Relaxed structures: V

Films of V with (311) faces were cut to different thicknesses. Each has the bulk's composition, and bare surfaces. The in-plane lattice was held at the bulk's, and all atoms relaxed.

The (311) surface of V (Im-3m), 4.1 Å film, relaxed in PBE (Quantum ESPRESSO):
9
Lattice="4.2385 0 0 -2.1192 7.0288 0 0 0 16.6169" pbc="T T F"
V 2.119 4.848 6.762
V 2.119 1.958 7.159
V 0 6.414 7.615
V 0 3.896 7.802
V 0 1.278 8.308
V 2.119 5.689 8.815
V 2.119 3.171 9.002
V 2.119 0.598 9.458
V 0 4.737 9.855

The (311) surface of V (Im-3m), 5.0 Å film, relaxed in PBE (Quantum ESPRESSO):
11
Lattice="4.2385 0 0 -2.1192 7.0288 0 0 0 17.5211" pbc="T T F"
V 2.119 4.715 6.787
V 2.119 2.151 7.085
V 0 6.451 7.488
V 0 3.871 7.935
V 0 1.323 8.349
V 2.119 5.751 8.761
V 2.119 3.15 9.173
V 2.119 0.602 9.586
V 0 5.05 10.034
V 0 2.322 10.436
V 2.119 6.787 10.734

The (311) surface of V (Im-3m), 5.9 Å film, relaxed in PBE (Quantum ESPRESSO):
13
Lattice="4.2385 0 0 -2.1192 7.0288 0 0 0 18.4253" pbc="T T F"
V 2.119 4.752 6.824
V 2.119 2.161 7.014
V 0 6.442 7.513
V 0 3.851 7.872
V 0 1.294 8.211
V 2.119 5.726 8.874
V 2.119 3.195 9.213
V 2.119 0.664 9.551
V 0 5.095 10.215
V 0 2.539 10.553
V 2.119 6.976 10.913
V 2.119 4.229 11.411
V 2.119 1.638 11.602

The (311) surface of V (Im-3m), 6.8 Å film, relaxed in PBE (Quantum ESPRESSO):
15
Lattice="4.2385 0 0 -2.1192 7.0288 0 0 0 19.3295" pbc="T T F"
V 2.119 4.793 6.837
V 2.119 2.138 7.041
V 0 6.572 7.559
V 0 3.917 7.867
V 0 1.337 8.266
V 2.119 5.779 8.83
V 2.119 3.203 9.134
V 2.119 0.639 9.665
V 0 5.103 10.196
V 0 2.528 10.5
V 2.119 6.97 11.064
V 2.119 4.39 11.463
V 2.119 1.735 11.771
V 0 6.169 12.289
V 0 3.514 12.493
